Relaxed structures: CsCdF3

Biaxial strain was applied to CsCdF3 in the (001) plane. Positive strain is tensile. The atoms and the rest of the lattice relaxed, so that the only stress is the imposed one.

CsCdF3 (Pm-3m), -0.8% biaxial strain in the (001) plane, relaxed in PBEsol (GPAW):
{"group": "P4/mmm", "cell": {"a": 4.422, "c": 4.484}, "sites": [["Cd", "1a", 0, 0, 0], ["Cs", "1d", 0.5, 0.5, 0.5], ["F", "1b", 0, 0, 0.5], ["F", "2f", 0, 0.5, 0]]}

CsCdF3 (Pm-3m), -1.6% biaxial strain in the (001) plane, relaxed in PBEsol (GPAW):
{"group": "P4/mmm", "cell": {"a": 4.386, "c": 4.512}, "sites": [["Cd", "1a", 0, 0, 0], ["Cs", "1d", 0.5, 0.5, 0.5], ["F", "1b", 0, 0, 0.5], ["F", "2f", 0, 0.5, 0]]}

CsCdF3 (Pm-3m), -2.4% biaxial strain in the (001) plane, relaxed in PBEsol (GPAW):
{"group": "P4/mmm", "cell": {"a": 4.351, "c": 4.541}, "sites": [["Cd", "1a", 0, 0, 0], ["Cs", "1d", 0.5, 0.5, 0.5], ["F", "1b", 0, 0, 0.5], ["F", "2f", 0, 0.5, 0]]}

CsCdF3 (Pm-3m), -2.4% biaxial strain in the (001) plane, other dimensions held, relaxed in PBEsol (GPAW):
{"group": "P4/mmm", "cell": {"a": 4.351, "c": 4.458}, "sites": [["Cd", "1a", 0, 0, 0], ["Cs", "1d", 0.5, 0.5, 0.5], ["F", "1b", 0, 0, 0.5], ["F", "2f", 0, 0.5, 0]]}
